Relaxed structures: Al5PAs4

Films of Al5PAs4 with (11-20) faces were cut to different thicknesses. Each has the bulk's composition, and bare surfaces. Indices refer to the conventional cell of the ordered crystal (R3m). On the cubic axes of the simpler crystal in which P and As aren't told apart, (11-20) is of the type {110}. The in-plane lattice was held at the bulk's, and all atoms relaxed.

The (11-20) surface of Al5PAs4 (R3m), 4.0 Å film, relaxed in PBE (VASP):
20
Lattice="16.5773 0 0 -0.9752 6.8956 0 0 0 15.0104" pbc="T T F"
As 15.443 1.185 6.236
As 1.791 3.99 6.237
As 11.535 5.284 6.245
As 4.725 6.775 6.246
P 8.613 2.575 6.441
Al 13.319 0.48 7.246
Al 6.522 1.945 7.283
Al -0.329 3.274 7.252
Al 9.405 4.62 7.263
Al 2.6 6.074 7.259
Al 9.892 1.173 7.748
Al 6.034 5.393 7.727
Al 3.087 2.626 7.752
Al 12.831 3.928 7.764
Al -0.817 6.722 7.759
P 8.125 6.022 8.569
As 2.278 0.542 8.773
As 12.023 1.836 8.765
As 5.212 3.327 8.765
As 14.956 4.633 8.774

The (11-20) surface of Al5PAs4 (R3m), 6.0 Å film, relaxed in PBE (VASP):
30
Lattice="16.5773 0 0 -0.9752 6.8956 0 0 0 17.0208" pbc="T T F"
As 15.61 1.004 6.249
As 1.973 3.785 6.249
As 11.655 5.133 6.253
As 4.948 6.548 6.256
P 8.766 2.439 6.409
Al 13.295 0.509 6.881
Al 6.544 1.926 6.905
Al -0.34 3.285 6.881
Al 9.358 4.648 6.948
Al 2.629 6.057 6.885
Al 16.39 0.199 8.51
As 2.309 0.508 8.51
Al 9.531 1.527 8.51
As 12.016 1.856 8.51
Al 2.75 2.976 8.51
As 5.239 3.28 8.51
Al 12.451 4.324 8.51
As 14.947 4.632 8.51
Al 5.755 5.732 8.51
P 8.158 6.009 8.51
Al 13.295 0.509 10.14
Al 6.544 1.926 10.116
Al -0.34 3.285 10.139
Al 9.358 4.648 10.073
Al 2.629 6.057 10.136
P 8.766 2.439 10.612
As 15.61 1.004 10.772
As 1.973 3.785 10.772
As 11.655 5.133 10.768
As 4.948 6.548 10.765

The (11-20) surface of Al5PAs4 (R3m), 8.0 Å film, relaxed in PBE (VASP):
40
Lattice="16.5773 0 0 -0.9752 6.8956 0 0 0 19.0312" pbc="T T F"
As 15.595 1.008 6.214
As 1.988 3.78 6.216
As 11.651 5.133 6.224
As 4.947 6.555 6.221
P 8.773 2.437 6.445
Al 13.331 0.455 6.989
Al 6.581 1.876 7.022
Al -0.28 3.229 6.978
Al 2.679 6.003 6.985
Al 9.415 4.608 7.084
Al 16.457 0.119 8.364
Al 9.588 1.463 8.444
Al 2.827 2.896 8.377
Al 12.543 4.241 8.362
Al 5.812 5.66 8.371
As 2.346 0.458 8.552
As 12.056 1.807 8.577
As 5.289 3.235 8.577
As 15.008 4.577 8.557
P 8.189 5.967 8.571
As 15.495 1.129 10.474
P 8.677 2.519 10.46
As 1.858 3.905 10.479
As 11.569 5.255 10.455
As 4.802 6.683 10.454
Al 9.101 4.91 10.587
Al 13.03 0.794 10.67
Al 6.3 2.213 10.66
Al 15.969 3.567 10.667
Al 2.339 6.343 10.654
Al 9.903 1.16 11.947
Al 3.167 2.556 12.046
Al 12.844 3.903 12.042
Al 6.094 5.324 12.009
Al -0.767 6.677 12.053
P 8.286 5.885 12.586
As 2.476 0.332 12.815
As 12.139 1.685 12.807
As 5.435 3.107 12.81
As 15.107 4.455 12.818
